Relaxed structures: Mg3CdHgSeTe4

In Mg3CdHgSeTe4, every Hg atom was replaced by Be, Zn or Pb. Each began in the structure of Mg3CdHgSeTe4, and the atoms and the lattice relaxed within its symmetry.

Mg3CdHgSeTe4 (Cm), relaxed in PBEsol (our DFT code):
{"group": "Cm", "cell": {"a": 23.482, "b": 4.527, "c": 6.317, "beta": 105.58}, "sites": [["Cd", "2a", 0.2012, 0.5, 0.6978], ["Hg", "2a", 0.4998, 0, 0.5163], ["Mg", "2a", 0.0921, 0, 0.0829], ["Mg", "2a", 0.2995, 0, 0.2971], ["Mg", "2a", 0.4075, 0.5, 0.8993], ["Se", "2a", 0.4997, 0.5, 0.7544], ["Te", "2a", 0.0984, 0.5, 0.3453], ["Te", "2a", 0.1969, 0, 0.9541], ["Te", "2a", 0.304, 0.5, 0.5543], ["Te", "2a", 0.4009, 0, 0.1485]]}

Mg3CdHgSeTe4 (Cm), relaxed in GAM (VASP):
{"group": "Cm", "cell": {"a": 24.115, "b": 4.673, "c": 6.523, "beta": 105.67}, "sites": [["Cd", "2a", 0.2019, 0.5, 0.7011], ["Hg", "2a", 0.4991, 0, 0.5089], ["Mg", "2a", 0.092, 0, 0.0833], ["Mg", "2a", 0.2999, 0, 0.2999], ["Mg", "2a", 0.4072, 0.5, 0.899], ["Se", "2a", 0.4997, 0.5, 0.7657], ["Te", "2a", 0.0989, 0.5, 0.3396], ["Te", "2a", 0.1974, 0, 0.9612], ["Te", "2a", 0.3053, 0.5, 0.5508], ["Te", "2a", 0.3986, 0, 0.1404]]}

Mg3CdHgSeTe4 (Cm), relaxed in LDA (SIESTA):
{"group": "Cm", "cell": {"a": 23.417, "b": 4.513, "c": 6.281, "beta": 105.53}, "sites": [["Cd", "2a", 0.2014, 0.5, 0.6964], ["Hg", "2a", 0.4998, 0, 0.5189], ["Mg", "2a", 0.0928, 0, 0.0841], ["Mg", "2a", 0.2991, 0, 0.2955], ["Mg", "2a", 0.407, 0.5, 0.8996], ["Se", "2a", 0.4998, 0.5, 0.7561], ["Te", "2a", 0.0984, 0.5, 0.3455], ["Te", "2a", 0.1968, 0, 0.952], ["Te", "2a", 0.304, 0.5, 0.5531], ["Te", "2a", 0.4009, 0, 0.1488]]}

Mg3CdBeSeTe4 (Cm), relaxed in r2SCAN (our DFT code):
{"group": "Cm", "cell": {"a": 23.239, "b": 4.363, "c": 6.161, "beta": 105.32}, "sites": [["Be", "2a", 0.4997, 0, 0.5089], ["Cd", "2a", 0.1956, 0.5, 0.6885], ["Mg", "2a", 0.0859, 0, 0.0698], ["Mg", "2a", 0.3046, 0, 0.3002], ["Mg", "2a", 0.414, 0.5, 0.8995], ["Se", "2a", 0.4999, 0.5, 0.7026], ["Te", "2a", 0.0861, 0.5, 0.3521], ["Te", "2a", 0.1963, 0, 0.9752], ["Te", "2a", 0.3051, 0.5, 0.5723], ["Te", "2a", 0.4128, 0, 0.1809]]}

Mg3CdZnSeTe4 (Cm), relaxed in r2SCAN (our DFT code):
{"group": "Cm", "cell": {"a": 23.416, "b": 4.456, "c": 6.261, "beta": 105.49}, "sites": [["Cd", "2a", 0.1985, 0.5, 0.6916], ["Mg", "2a", 0.089, 0, 0.077], ["Mg", "2a", 0.3021, 0, 0.2973], ["Mg", "2a", 0.4107, 0.5, 0.8999], ["Se", "2a", 0.4998, 0.5, 0.7282], ["Te", "2a", 0.0916, 0.5, 0.3478], ["Te", "2a", 0.1966, 0, 0.9643], ["Te", "2a", 0.3049, 0.5, 0.5614], ["Te", "2a", 0.407, 0, 0.1646], ["Zn", "2a", 0.4996, 0, 0.5179]]}

Mg3CdPbSeTe4 (Cm), relaxed in GAM (VASP):
{"group": "Cm", "cell": {"a": 24.325, "b": 4.746, "c": 6.727, "beta": 105.79}, "sites": [["Cd", "2a", 0.2047, 0.5, 0.6962], ["Mg", "2a", 0.0975, 0, 0.094], ["Mg", "2a", 0.2972, 0, 0.2881], ["Mg", "2a", 0.4017, 0.5, 0.8963], ["Pb", "2a", 0.4987, 0, 0.5299], ["Se", "2a", 0.0001, 0, 0.8077], ["Te", "2a", 0.1048, 0.5, 0.3351], ["Te", "2a", 0.1975, 0, 0.9463], ["Te", "2a", 0.3054, 0.5, 0.536], ["Te", "2a", 0.3924, 0, 0.1202]]}

Mg3CdPbSeTe4 (Cm), relaxed in r2SCAN (our DFT code):
{"group": "Cm", "cell": {"a": 23.772, "b": 4.645, "c": 6.593, "beta": 105.76}, "sites": [["Cd", "2a", 0.205, 0.5, 0.6968], ["Mg", "2a", 0.0981, 0, 0.0954], ["Mg", "2a", 0.2963, 0, 0.287], ["Mg", "2a", 0.4013, 0.5, 0.8959], ["Pb", "2a", 0.4988, 0, 0.5317], ["Se", "2a", 0.0004, 0, 0.8075], ["Te", "2a", 0.1056, 0.5, 0.3386], ["Te", "2a", 0.1973, 0, 0.9399], ["Te", "2a", 0.3046, 0.5, 0.5358], ["Te", "2a", 0.3926, 0, 0.1214]]}

Mg3CdPbSeTe4 (Cm), relaxed in LDA (SIESTA):
{"group": "Cm", "cell": {"a": 23.569, "b": 4.607, "c": 6.498, "beta": 105.62}, "sites": [["Cd", "2a", 0.295, 0, 0.2841], ["Mg", "2a", 0.0991, 0, 0.0999], ["Mg", "2a", 0.2047, 0.5, 0.6984], ["Mg", "2a", 0.4012, 0.5, 0.8932], ["Pb", "2a", 0.4991, 0, 0.5308], ["Se", "2a", 0.0012, 0, 0.8066], ["Te", "2a", 0.1069, 0.5, 0.3456], ["Te", "2a", 0.196, 0, 0.9308], ["Te", "2a", 0.303, 0.5, 0.5389], ["Te", "2a", 0.3938, 0, 0.1217]]}

Mg3CdPbSeTe4 (Cm), held on the lattice of Mg3CdHgSeTe4, relaxed in PBEsol (our DFT code):
{"group": "Cm", "cell": {"a": 23.482, "b": 4.527, "c": 6.317, "beta": 105.58}, "sites": [["Cd", "2a", 0.2067, 0.5, 0.6959], ["Mg", "2a", 0.098, 0, 0.0921], ["Mg", "2a", 0.2942, 0, 0.2858], ["Mg", "2a", 0.4013, 0.5, 0.8993], ["Pb", "2a", 0.4998, 0, 0.5292], ["Se", "2a", 0.4994, 0.5, 0.8076], ["Te", "2a", 0.1072, 0.5, 0.339], ["Te", "2a", 0.1963, 0, 0.9358], ["Te", "2a", 0.3053, 0.5, 0.5377], ["Te", "2a", 0.3917, 0, 0.1276]]}

Mg3CdPbSeTe4 (Cm), held on the lattice of Mg3CdHgSeTe4, relaxed in r2SCAN (our DFT code):
{"group": "Cm", "cell": {"a": 23.61, "b": 4.557, "c": 6.363, "beta": 105.63}, "sites": [["Cd", "2a", 0.2065, 0.5, 0.7165], ["Mg", "2a", 0.0981, 0, 0.102], ["Mg", "2a", 0.2953, 0, 0.3051], ["Mg", "2a", 0.4014, 0.5, 0.9061], ["Pb", "2a", 0.4991, 0, 0.4682], ["Se", "2a", 0.4999, 0.5, 0.1891], ["Te", "2a", 0.1064, 0.5, 0.8737], ["Te", "2a", 0.1965, 0, 0.4534], ["Te", "2a", 0.3053, 0.5, 0.0751], ["Te", "2a", 0.3915, 0, 0.6607]]}
